Relaxed structures: CoNiSi2

In CoNiSi2, every Co atom was replaced by Pd, Ir or Pt. Each began in the structure of CoNiSi2, and the atoms and the lattice relaxed within its symmetry.

CoNiSi2 (Pmc21), relaxed in rev-vdW-DF2 (VASP):
{"group": "Pmc2_1", "cell": {"a": 3.149, "b": 5.782, "c": 5.211}, "sites": [["Co", "2a", 0, 0.0563, 0.5064], ["Ni", "2b", 0.5, 0.443, 0.4963], ["Si", "2a", 0, 0.3154, 0.1833], ["Si", "2b", 0.5, 0.1698, 0.814]]}

CoNiSi2 (Pmc21), relaxed in r2SCAN+SOC (our DFT code):
{"group": "Pmc2_1", "cell": {"a": 3.15, "b": 5.751, "c": 5.157}, "sites": [["Co", "2a", 0, 0.0553, 0.5061], ["Ni", "2b", 0.5, 0.4431, 0.4964], ["Si", "2a", 0, 0.3152, 0.1815], ["Si", "2b", 0.5, 0.1698, 0.8161]]}

CoNiSi2 (Pmc21), relaxed in r2SCAN-L (VASP):
{"group": "Pmc2_1", "cell": {"a": 3.163, "b": 5.785, "c": 5.172}, "sites": [["Co", "2a", 0, 0.0552, 0.5064], ["Ni", "2b", 0.5, 0.4437, 0.4961], ["Si", "2a", 0, 0.3147, 0.1815], ["Si", "2b", 0.5, 0.1709, 0.816]]}

CoNiSi2 (Pmc21), relaxed in HSE06 (our DFT code):
{"group": "Pmc2_1", "cell": {"a": 3.211, "b": 5.672, "c": 5.082}, "sites": [["Co", "2a", 0, 0.0508, 0.506], ["Ni", "2b", 0.5, 0.4394, 0.4956], ["Si", "2a", 0, 0.3188, 0.1824], ["Si", "2b", 0.5, 0.1636, 0.816]]}

PdNiSi2 (Pmc21), relaxed in rev-vdW-DF2 (VASP):
{"group": "Pmc2_1", "cell": {"a": 3.394, "b": 5.897, "c": 5.395}, "sites": [["Ni", "2b", 0.5, 0.4448, 0.493], ["Pd", "2a", 0, 0.0668, 0.5023], ["Si", "2a", 0, 0.3497, 0.1809], ["Si", "2b", 0.5, 0.1927, 0.8237]]}

PdNiSi2 (Pmc21), relaxed in r2SCAN+SOC (our DFT code):
{"group": "Pmc2_1", "cell": {"a": 3.381, "b": 5.881, "c": 5.359}, "sites": [["Ni", "2b", 0.5, 0.4455, 0.4939], ["Pd", "2a", 0, 0.0663, 0.5016], ["Si", "2a", 0, 0.3487, 0.1794], ["Si", "2b", 0.5, 0.1945, 0.825]]}

PdNiSi2 (Pmc21), relaxed in r2SCAN-L (VASP):
{"group": "Pmc2_1", "cell": {"a": 3.383, "b": 5.941, "c": 5.391}, "sites": [["Ni", "2b", 0.5, 0.4457, 0.4941], ["Pd", "2a", 0, 0.0657, 0.5018], ["Si", "2a", 0, 0.3468, 0.1792], ["Si", "2b", 0.5, 0.1962, 0.8249]]}

PdNiSi2 (Pmc21), relaxed in HSE06 (our DFT code):
{"group": "Pmc2_1", "cell": {"a": 3.303, "b": 5.893, "c": 5.425}, "sites": [["Ni", "2b", 0.5, 0.4452, 0.4941], ["Pd", "2a", 0, 0.0662, 0.5013], ["Si", "2a", 0, 0.3471, 0.1818], ["Si", "2b", 0.5, 0.1967, 0.8228]]}

IrNiSi2 (Pmc21), relaxed in r2SCAN (our DFT code):
{"group": "Pmc2_1", "cell": {"a": 3.291, "b": 5.92, "c": 5.384}, "sites": [["Ir", "2a", 0, 0.0632, 0.504], ["Ni", "2b", 0.5, 0.4522, 0.4982], ["Si", "2a", 0, 0.3308, 0.177], ["Si", "2b", 0.5, 0.1882, 0.8208]]}

IrNiSi2 (Pmc21), relaxed in PBEsol (our DFT code):
{"group": "Pmc2_1", "cell": {"a": 3.273, "b": 5.902, "c": 5.378}, "sites": [["Ir", "2a", 0, 0.0636, 0.5052], ["Ni", "2b", 0.5, 0.4497, 0.4956], ["Si", "2a", 0, 0.333, 0.1784], ["Si", "2b", 0.5, 0.1893, 0.8207]]}

IrNiSi2 (Pmc21), relaxed in rev-vdW-DF2 (VASP):
{"group": "Pmc2_1", "cell": {"a": 3.299, "b": 5.949, "c": 5.421}, "sites": [["Ir", "2a", 0, 0.0635, 0.5045], ["Ni", "2b", 0.5, 0.4515, 0.4968], ["Si", "2a", 0, 0.3324, 0.1789], ["Si", "2b", 0.5, 0.1886, 0.8198]]}

IrNiSi2 (Pmc21), relaxed in r2SCAN+SOC (our DFT code):
{"group": "Pmc2_1", "cell": {"a": 3.302, "b": 5.911, "c": 5.373}, "sites": [["Ir", "2a", 0, 0.0629, 0.5041], ["Ni", "2b", 0.5, 0.4518, 0.498], ["Si", "2a", 0, 0.3314, 0.1769], ["Si", "2b", 0.5, 0.1879, 0.821]]}

IrNiSi2 (Pmc21), relaxed in r2SCAN-L (VASP):
{"group": "Pmc2_1", "cell": {"a": 3.304, "b": 5.958, "c": 5.41}, "sites": [["Ir", "2a", 0, 0.0636, 0.5038], ["Ni", "2b", 0.5, 0.4532, 0.4984], ["Si", "2a", 0, 0.3301, 0.1771], ["Si", "2b", 0.5, 0.1887, 0.8206]]}

IrNiSi2 (Pmc21), relaxed in HSE06 (our DFT code):
{"group": "Pmc2_1", "cell": {"a": 3.244, "b": 5.926, "c": 5.399}, "sites": [["Ir", "2a", 0, 0.0635, 0.5035], ["Ni", "2b", 0.5, 0.452, 0.4987], ["Si", "2a", 0, 0.3288, 0.177], ["Si", "2b", 0.5, 0.1888, 0.8207]]}

PtNiSi2 (Pmc21), relaxed in rev-vdW-DF2 (VASP):
{"group": "Pmc2_1", "cell": {"a": 3.466, "b": 5.839, "c": 5.399}, "sites": [["Ni", "2b", 0.5, 0.4487, 0.4952], ["Pt", "2a", 0, 0.0692, 0.4994], ["Si", "2a", 0, 0.3542, 0.1816], ["Si", "2b", 0.5, 0.188, 0.8238]]}

PtNiSi2 (Pmc21), relaxed in r2SCAN+SOC (our DFT code):
{"group": "Pmc2_1", "cell": {"a": 3.457, "b": 5.805, "c": 5.358}, "sites": [["Ni", "2b", 0.5, 0.4488, 0.4964], ["Pt", "2a", 0, 0.0684, 0.499], ["Si", "2a", 0, 0.3527, 0.1799], ["Si", "2b", 0.5, 0.1887, 0.8247]]}

PtNiSi2 (Pmc21), relaxed in r2SCAN-L (VASP):
{"group": "Pmc2_1", "cell": {"a": 3.458, "b": 5.867, "c": 5.4}, "sites": [["Ni", "2b", 0.5, 0.4502, 0.4972], ["Pt", "2a", 0, 0.0684, 0.4982], ["Si", "2a", 0, 0.3509, 0.1805], ["Si", "2b", 0.5, 0.1902, 0.8241]]}

PtNiSi2 (Pmc21), relaxed in HSE06 (our DFT code):
{"group": "Pmc2_1", "cell": {"a": 3.42, "b": 5.786, "c": 5.389}, "sites": [["Ni", "2b", 0.5, 0.4487, 0.4959], ["Pt", "2a", 0, 0.0699, 0.4987], ["Si", "2a", 0, 0.3539, 0.1812], ["Si", "2b", 0.5, 0.1893, 0.8242]]}

PtNiSi2 (Pmc21), held on the lattice of CoNiSi2, relaxed in r2SCAN (our DFT code):
{"group": "Pmc2_1", "cell": {"a": 3.15, "b": 5.751, "c": 5.158}, "sites": [["Ni", "2b", 0.5, 0.4416, 0.4889], ["Pt", "2a", 0, 0.0692, 0.5036], ["Si", "2a", 0, 0.3485, 0.177], ["Si", "2b", 0.5, 0.2023, 0.8305]]}

PtNiSi2 (Pmc21), held on the lattice of CoNiSi2, relaxed in PBEsol (our DFT code):
{"group": "Pmc2_1", "cell": {"a": 3.114, "b": 5.741, "c": 5.187}, "sites": [["Ni", "2b", 0.5, 0.4399, 0.4879], ["Pt", "2a", 0, 0.0692, 0.5045], ["Si", "2a", 0, 0.3481, 0.1776], ["Si", "2b", 0.5, 0.2037, 0.83]]}

PtNiSi2 (Pmc21), held on the lattice of CoNiSi2, relaxed in rev-vdW-DF2 (VASP):
{"group": "Pmc2_1", "cell": {"a": 3.149, "b": 5.782, "c": 5.211}, "sites": [["Ni", "2b", 0.5, 0.4412, 0.4886], ["Pt", "2a", 0, 0.0694, 0.5039], ["Si", "2a", 0, 0.3481, 0.1778], ["Si", "2b", 0.5, 0.2025, 0.8298]]}

PtNiSi2 (Pmc21), held on the lattice of CoNiSi2, relaxed in r2SCAN+SOC (our DFT code):
{"group": "Pmc2_1", "cell": {"a": 3.151, "b": 5.751, "c": 5.157}, "sites": [["Ni", "2b", 0.5, 0.4416, 0.489], ["Pt", "2a", 0, 0.0691, 0.5037], ["Si", "2a", 0, 0.3482, 0.177], ["Si", "2b", 0.5, 0.202, 0.8303]]}

PtNiSi2 (Pmc21), held on the lattice of CoNiSi2, relaxed in r2SCAN-L (VASP):
{"group": "Pmc2_1", "cell": {"a": 3.163, "b": 5.785, "c": 5.172}, "sites": [["Ni", "2b", 0.5, 0.4418, 0.489], ["Pt", "2a", 0, 0.0696, 0.5037], ["Si", "2a", 0, 0.3473, 0.1763], ["Si", "2b", 0.5, 0.2026, 0.831]]}

PtNiSi2 (Pmc21), held on the lattice of CoNiSi2, relaxed in HSE06 (our DFT code):
{"group": "Pmc2_1", "cell": {"a": 3.211, "b": 5.672, "c": 5.082}, "sites": [["Ni", "2b", 0.5, 0.4408, 0.4879], ["Pt", "2a", 0, 0.07, 0.5033], ["Si", "2a", 0, 0.3556, 0.1769], ["Si", "2b", 0.5, 0.1982, 0.8319]]}
